Crystal record: BaYZn3Ag (Cc)

This crystal was derived from CaYZn4 (Immm) by replacing Ca by Ba, then replacing 25% of the Zn by Ag in an ordered pattern.

How was it computed?
The geometry is from r2SCAN (500 eV cutoff) under symmetry constraints. Values from PBEsol and the machine-learned potential PET-OMat-S follow a separate relaxation.

Computing times, on virtual CPUs of a shared AMD EPYC server
Method | k-points | One run
r2SCAN | 6×6×5 | 3.8 min on 1 CPU
PBEsol | 6×6×5 | 2.4 min on 1 CPU
PET-OMat-S | n/a | under 1 s on 1 CPU
One run is the wall time to compute the 12-atom cell from scratch, at fixed geometry with those k-points, plus any analysis of its bands, orbitals and charges, which differs between methods.

The density of states is a broadened average over interpolated bands, and can be 20% or more from the value at the Fermi level itself.

Where are the atoms?
The crystal is monoclinic (Cc). Its primitive cell in extended XYZ format, in Å:
12
Lattice="-2.1092 4.2064 4.108 2.1092 -4.2064 4.108 8.4237 -0.0068 0" pbc="T T T"
Ba 8.429 -0.039 0.057
Ba 4.218 -0.036 8.159
Ag 0.009 1.886 2.76
Ag 4.22 1.882 5.456
Zn 4.196 1.723 2.693
Zn 4.282 -1.848 5.402
Zn 8.356 -1.751 5.454
Zn 4.144 -1.748 2.762
Zn 8.494 -1.852 2.814
Zn -0.016 1.726 5.523
Y 2.105 0.008 4.156
Y 6.317 0.005 4.06

What does the calculation predict?
Property | Method and value
Formation energy (eV/atom) | r2SCAN gives −0.245, PBEsol gives −0.214, PET-OMat-S gives −0.247
Volume per atom (Å³) | r2SCAN gives 24.25, PBEsol gives 23.21, PET-OMat-S gives 24.80
Bulk modulus (GPa) | PET-OMat-S gives 45
Density of states within 0.4 eV of E_F (states/eV per atom) | r2SCAN gives 0.69, PBEsol gives 0.75

It has no band gap in r2SCAN, and the states at the Fermi level are mainly Y d and Zn p.

What is known of its stability?
At 0 K, r2SCAN finds no imaginary vibration at the zone centre, though PBEsol finds a vibration that is very soft or unstable. Its r2SCAN energy of mixing from BaYZn4 and BaYAg4 in the Immm structure is +4 meV/atom.